Relaxed structures: Mg3Zn2O5

One point defect at a time was put into Mg3Zn2O5: O vacancy (next to 3 Mg and 3 Zn); O vacancy (next to 5 Mg and 1 Zn); Mg vacancy (site 2 of 2). The perfect cell has 30 atoms. Its lattice was held, and the atoms relaxed.

A neutral O vacancy (next to 3 Mg and 3 Zn) in Mg3Zn2O5 (C2/m), 30-atom cell, relaxed in LDA (VASP):
29
Lattice="4.9139 -4.4459 0.0023 4.9139 4.4459 0.0023 -3.5708 0 6.3016" pbc="T T T"
Mg 0.045 0 0.079
O 3.577 -2.981 0.553
O 3.591 0 0.608
O 3.577 2.981 0.553
Mg 2.294 -1.477 1.303
Mg 7.187 0 1.256
Mg 2.294 1.477 1.303
O 5.862 -1.508 1.814
O 5.862 1.508 1.814
O 0.95 0 1.88
Zn 4.492 -2.95 2.515
Zn 4.492 2.95 2.515
Zn 4.557 0 2.638
O -1.719 0 3.106
O 3.156 -1.486 3.154
O 3.156 1.486 3.154
Zn 1.596 -3.163 3.839
Zn 1.786 0 3.779
Zn 1.596 3.163 3.839
O 0.435 -1.497 4.44
O 0.435 1.497 4.44
Mg 3.922 -1.561 5.029
Mg -0.91 0 5.016
Mg 3.922 1.561 5.029
O 2.676 -2.992 5.693
O 2.72 0 5.66
O 2.676 2.992 5.693
Mg 1.341 -1.482 6.299
Mg 1.341 1.482 6.299

A neutral O vacancy (next to 5 Mg and 1 Zn) in Mg3Zn2O5 (C2/m), 30-atom cell, relaxed in LDA (VASP):
29
Lattice="4.9139 -4.4459 0.0023 4.9139 4.4459 0.0023 -3.5708 0 6.3016" pbc="T T T"
Mg 0.017 0 0.028
O 3.583 -2.961 0.624
O 3.583 2.961 0.624
Mg 2.237 -1.525 1.32
Mg 7.175 0 1.288
Mg 2.237 1.525 1.32
O 5.839 -1.484 1.876
O 0.933 0 1.889
O 5.839 1.484 1.876
Zn 4.287 0 2.084
Zn 4.483 -2.947 2.529
Zn 4.483 2.947 2.529
O -1.776 0 3.14
O 3.107 -1.52 3.195
O 3.107 1.52 3.195
Zn 1.726 -3.002 3.789
Zn 1.797 0 3.804
Zn 1.726 3.002 3.789
O 0.425 -1.462 4.486
O 5.372 0 4.494
O 0.425 1.462 4.486
Mg 4.025 -1.466 5.019
Mg -0.942 0 4.977
Mg 4.025 1.466 5.019
O 2.732 -2.984 5.732
O 2.696 0 5.715
O 2.732 2.984 5.732
Mg 1.4 -1.538 6.284
Mg 1.4 1.538 6.284

A neutral Mg vacancy (site 2 of 2) in Mg3Zn2O5 (C2/m), 30-atom cell, spin-polarized, relaxed in LDA (VASP):
29
Lattice="4.9139 -4.4459 0.0023 4.9139 4.4459 0.0023 -3.5708 0 6.3016" pbc="T T T"
O 3.56 -2.969 0.61
O 3.56 0.005 0.61
O 3.634 2.964 0.773
Mg 2.24 -1.482 1.216
Mg 7.167 -0.02 1.235
Mg 2.254 1.502 1.232
O 5.821 -1.482 1.871
O 0.925 0.001 1.886
O 5.839 1.481 1.888
Zn 4.48 -2.94 2.543
Zn 4.48 -0.024 2.543
Zn 4.51 2.964 2.552
O 3.067 -1.482 3.063
O 3.137 -4.436 3.15
O 3.137 1.472 3.15
Zn 1.862 -2.922 3.831
Zn 1.862 -0.041 3.831
Zn 1.698 2.964 3.838
O 0.402 -1.482 4.418
O 5.448 0.116 4.357
O 0.534 1.366 4.355
Mg -0.931 0.059 5.036
Mg 3.982 1.423 5.039
O 2.6 -3.051 5.73
O 2.6 0.087 5.73
O 2.67 2.964 5.676
Mg 1.399 -1.482 6.272
Mg 6.198 -0.033 6.294
Mg 1.284 1.515 6.292
